BiAlSb2 (P-4m2)

This crystal was derived from InAuSb2 (P-4m2; itself made from InAlSb2 by substitution) by replacing Au by Al, then replacing In by Bi.

We optimised the atoms and lattice with plane-wave PBEsol in VASP, keeping the symmetry. For comparison we relaxed it with the machine-learned potential MACE-MPA-0+D3(BJ), r2SCAN+rVV10 (VASP) and revPBE (GPAW).

Computing times, on virtual CPUs of a shared server
Method | k-points | One run
PBEsol (VASP) | 6×6×4 | not given
revPBE (GPAW) | 6×6×4 | 55 s on 2 CPUs
r2SCAN+rVV10 (VASP) | 6×6×4 | not given
MACE-MPA-0+D3(BJ) | n/a | under 1 s on 1 CPU
One run is the wall time to compute the 4-atom cell from scratch, at fixed geometry with those k-points, plus any analysis of its bands, orbitals and charges, which differs between methods.

A machine-learned potential finds that this structure, once disturbed, distorts and gains at least 92 meV per atom.

data_BiAlSb2
_symmetry_space_group_name_H-M 'P-4m2'
_symmetry_Int_Tables_number 115
_cell_length_a 4.516
_cell_length_b 4.516
_cell_length_c 6.941
_cell_angle_alpha 90
_cell_angle_beta 90
_cell_angle_gamma 90
loop_
_atom_site_label
_atom_site_fract_x
_atom_site_fract_y
_atom_site_fract_z
Bi1 0.5 0.5 0.5
Sb1 0 0.5 0.2082
Al1 0 0 0

Al has 4 Sb at 2.68 Å; Bi has 4 Sb at 3.03 Å.

Formation energy (eV/atom): PBEsol gives 0.165, MACE-MPA-0+D3(BJ) gives 0.148, r2SCAN+rVV10 gives 0.121, revPBE gives 0.073
Volume per atom (Å³): PBEsol gives 35.39, MACE-MPA-0+D3(BJ) gives 34.64, r2SCAN+rVV10 gives 35.59, revPBE gives 37.56
Highest TO phonon at Γ (cm⁻¹): PBEsol gives 281, MACE-MPA-0+D3(BJ) gives 291, r2SCAN+rVV10 gives 287, revPBE gives 269

It has no band gap in PBEsol.

At 0 K, PBEsol finds it unstable against strain. In PBEsol it is unstable against its elements.